Computed properties of MoIrSe4 (P2/m)

MoIrSe4 was derived from RuIrSe4 (P2/m; itself made from IrTe2 by substitution) by replacing Ru by Mo.

Method
Structure relaxed by rVV10 in a DFT program.

Computing times, on virtual CPUs of a shared Intel Xeon (Granite Rapids) server
Method | k-points | One run
rVV10 | 7×11×6 | 2.3 min on 6 CPUs
One run is the wall time to compute the 6-atom cell from scratch, at fixed geometry with those k-points, plus any analysis of its bands, orbitals and charges, which differs between methods.

A machine-learned potential finds that this structure, once disturbed, distorts and gains at least 179 meV per atom. The density of states is a broadened average over interpolated bands, and can be 20% or more from the value at the Fermi level itself. Bulk MoIrSe4 was computed with parallel spins. At its relaxed geometry under rVV10, the lower of two antiparallel starts ends within 15 meV per magnetic atom, so the true order is left open. The geometry comes from the rVV10 functional, which tends to make lattice constants too large, by up to about 3%.

Structure
data_MoIrSe4
_symmetry_space_group_name_H-M 'P2/m'
_symmetry_Int_Tables_number 10
_cell_length_a 5.675
_cell_length_b 3.63
_cell_length_c 6.332
_cell_angle_alpha 90
_cell_angle_beta 90.04
_cell_angle_gamma 90
loop_
_atom_site_label
_atom_site_fract_x
_atom_site_fract_y
_atom_site_fract_z
Se1 0.7438 0.5 0.161
Se2 0.2682 0 0.327
Mo1 0 0.5 0.5
Ir1 0 0 0

Properties
Method | Formation energy (eV/atom) | Spin moment per atom (μB) | Volume per atom (Å³) | Density of states at E_F (states/eV per atom)
rVV10 | −0.193 | 0.23 | 21.74 | 0.70

It has no band gap in rVV10, and the states at the Fermi level are mainly Se p, Mo d and Ir d.